Na2BaSrP2 (P-4m2)

This crystal was built from NaSrAs (F-43m) by replacing 50% of the Sr by Ba in an ordered pattern, then replacing As by P.

HSE06: hybrid DFT (our DFT code), gave the structure
r2SCAN: meta-GGA DFT (our DFT code), relaxed for itself
PET-OMAD-S: machine-learned potential, relaxed for itself
r2SCAN+D3(BJ): meta-GGA DFT (our DFT code), relaxed for itself

Computing times, on virtual CPUs of a shared AMD EPYC server
Method | k-points | One run
HSE06 (our DFT code) | 5×5×4 | 48 s on 2 CPUs
r2SCAN (our DFT code) | 5×5×4 | 27 s on 1 CPU
r2SCAN+D3(BJ) (our DFT code) | 5×5×4 | 13 s on 1 CPU
HISS (our DFT code) | 3×3×2 | 38 s on 1 CPU
PET-OMAD-S | n/a | under 1 s on 1 CPU
One run is the wall time to compute the 6-atom cell from scratch, at fixed geometry with those k-points, plus any analysis of its bands, orbitals and charges, which differs between methods. Semilocal runs correct the energies, forces and stresses of HISS (our DFT code) for a coarse k-mesh, and a single run's time leaves them out.

The formation energy's elemental references include orthorhombic P.

Property | Method and value
Band gap (eV) | HSE06 gives 1.75, r2SCAN gives 1.50, r2SCAN+D3(BJ) gives 1.54
Formation energy (eV/atom) | HSE06 gives −0.869, r2SCAN gives −0.950, PET-OMAD-S gives −0.765, r2SCAN+D3(BJ) gives −0.963
Volume per atom (Å³) | HSE06 gives 30.77, r2SCAN gives 30.92, PET-OMAD-S gives 30.12, r2SCAN+D3(BJ) gives 30.29
Mean static permittivity | r2SCAN+D3(BJ) gives 9.8
Bulk modulus (GPa) | PET-OMAD-S gives 31
Harmonic-mean electron mass (m_e) | r2SCAN gives 0.245, r2SCAN+D3(BJ) gives 0.248
Harmonic-mean hole mass (m_e) | r2SCAN gives 1.21, r2SCAN+D3(BJ) gives 1.18
Mean electronic permittivity | r2SCAN+D3(BJ) gives 5.63

In HSE06 the gap is indirect. PBEsol in the program VASP disagrees on the band gap, giving 1.04 eV.

At 0 K, HSE06 finds no imaginary vibration at the zone centre.

The crystal is tetragonal (P-4m2). Its primitive cell in fractional coordinates:
a, b, c = 5.073, 5.073, 7.174 Å; α, β, γ = 90°, 90°, 90°
Na 0 0 0
Na 0.5 0.5 0.5
P 0 0.5 0.7604
P 0.5 0 0.2396
Ba 0 0 0.5
Sr 0.5 0.5 0